Relaxed structures: TiVO3

Biaxial strain was applied to TiVO3 in the (0001) plane. Positive strain is tensile. The atoms and the rest of the lattice relaxed, so that the only stress is the imposed one.

TiVO3 (R-3), -2% biaxial strain in the (0001) plane, spin-polarized, not the ground state, relaxed in PBE (VASP):
{"group": "R-3", "cell": {"a": 4.937, "c": 14.356}, "sites": [["O", "18f", 0.0011, 0.685, 0.2505], ["Ti", "6c", 0, 0, 0.3457], ["V", "6c", 0, 0, 0.1587]]}

TiVO3 (R-3), -1% biaxial strain in the (0001) plane, spin-polarized, not the ground state, relaxed in PBE (VASP):
{"group": "R-3", "cell": {"a": 4.988, "c": 14.205}, "sites": [["O", "18f", 0.0017, 0.6864, 0.2505], ["Ti", "6c", 0, 0, 0.3466], ["V", "6c", 0, 0, 0.1579]]}

TiVO3 (R-3), +2% biaxial strain in the (0001) plane, spin-polarized, not the ground state, relaxed in PBE (VASP):
{"group": "R-3", "cell": {"a": 5.139, "c": 13.766}, "sites": [["O", "18f", 0.0036, 0.6898, 0.2502], ["Ti", "6c", 0, 0, 0.3495], ["V", "6c", 0, 0, 0.1562]]}

TiVO3 (R-3), +2% biaxial strain in the (0001) plane, other dimensions held, spin-polarized, not the ground state, relaxed in PBE (VASP):
{"group": "R-3", "cell": {"a": 5.139, "c": 14.063}, "sites": [["O", "18f", 0.004, 0.691, 0.2504], ["Ti", "6c", 0, 0, 0.3491], ["V", "6c", 0, 0, 0.1568]]}
